Relaxed structures: MgSn5O6

Sheets with different numbers of layers were taken from layered MgSn5O6, stacked as in the bulk. Each sheet stands free in vacuum, and its atoms and in-plane lattice relaxed.

A sheet of MgSn5O6 (Cm), 1 layer, relaxed in PBE+D3(BJ):
12
Lattice="5.4462 0 0 -2.7231 8.1522 0 0 0 15.3441" pbc="T T F"
Sn 0 2.635 6.487
Sn 2.723 5.508 6.487
Mg 0 8.147 7.269
O 1.362 4.071 7.569
O 4.085 4.071 7.569
O 1.354 1.367 7.715
O 4.092 1.367 7.715
O -1.369 6.775 7.715
O 1.369 6.775 7.715
Sn 2.723 2.79 8.807
Sn 0 5.352 8.807
Sn 2.723 8.147 8.886

A sheet of MgSn5O6 (Cm), 2 layers, relaxed in PBE+D3(BJ):
24
Lattice="5.44 0 0 -2.72 8.1421 0 0 0 20.039" pbc="T T F"
Sn 0 2.59 6.451
Sn 2.72 5.491 6.497
Mg 0 8.097 7.34
O 1.365 4.031 7.534
O 4.075 4.031 7.534
O 1.35 1.342 7.682
O 4.09 1.342 7.682
O -1.367 6.723 7.758
O 1.367 6.723 7.758
Sn 2.72 2.756 8.754
Sn 0 5.288 8.803
Sn 2.72 8.116 8.896
Sn 2.72 0.051 11.227
Sn 2.72 5.389 11.242
Mg 0 2.749 11.824
O 1.367 1.369 12.351
O 4.073 1.369 12.351
O -1.366 4.099 12.415
O 1.366 4.099 12.415
O -1.356 6.806 12.354
O 1.356 6.806 12.354
Sn 0 0.001 13.513
Sn 2.72 2.717 13.544
Sn 0 5.482 13.548
